Ti2VC2Si (P-6m2)

This crystal was derived from Ti2MoC2Si (P-6m2; itself made from Ti3C2Si by substitution) by replacing Mo by V.

How was it computed?
Structure relaxed by r2SCAN in our DFT code. Relaxed separately: the hybrid HSE06 (our DFT code).

Computing times, on virtual CPUs of a shared AMD EPYC server
Method | k-points | One run
r2SCAN (our DFT code) | 13×13×2 | 74 s on 1 CPU
MS-B86bl (VASP) | 13×13×2 | not given
r2SCAN+D3(BJ)-ATM (our DFT code) | 13×13×2 | 40 s on 1 CPU
HSE06 (our DFT code) | 12×12×2 | 53 s on 6 CPUs
One run is the wall time to compute the 12-atom cell from scratch, at fixed geometry with those k-points, plus any analysis of its bands, orbitals and charges, which differs between methods.

The formation energy's elemental references include diamond-cubic C. The resistivity is only the part that phonons cause in a perfect, ordered crystal, by the Boltzmann equation with harmonic phonons and no thermal expansion. In tests, half of 74 compounds measured 1.1 to 2 times r2SCAN's value, or 1.2 to 2.1 times PBEsol's, in part from their defects. A quarter measured more, carbides often several times as much, and a few about a third less than was computed. The mean over directions is the inverse of the mean conductivity, and is near a polycrystal's value. HSE06 tends to make a metal's bands too wide and its moments too large, so a GGA is often nearer to measurement.

Where are the atoms?
data_Ti2VC2Si
_symmetry_space_group_name_H-M 'P-6m2'
_symmetry_Int_Tables_number 187
_cell_length_a 3.032
_cell_length_b 3.032
_cell_length_c 17.215
_cell_angle_alpha 90
_cell_angle_beta 90
_cell_angle_gamma 120
loop_
_atom_site_label
_atom_site_fract_x
_atom_site_fract_y
_atom_site_fract_z
C1 0.3333 0.6667 0.1674
C2 0.6667 0.3333 0.3165
Si1 0 0 0.5
Si2 0 0 0
Ti1 0.3333 0.6667 0.3815
Ti2 0 0 0.2415
V1 0.6667 0.3333 0.1065

What does the calculation predict?
Method | Formation energy (eV/atom) | Volume per atom (Å³) | Resistivity from phonons at 300 K (mean over directions), in μΩ cm
r2SCAN | −0.859 | 11.42 | 41.1
HSE06 | −0.876 | 11.22 | n/a

It has no band gap in r2SCAN, and the states at the Fermi level are mainly Ti d and V d. It has none in HSE06 either.

What is known of its stability?
At 0 K, r2SCAN finds no imaginary vibration in a supercell of 600 atoms, though the machine-learned potential PET-MAD-S 1.6 finds it unstable, with imaginary vibration in a supercell of 48 atoms (down to 65i cm⁻¹).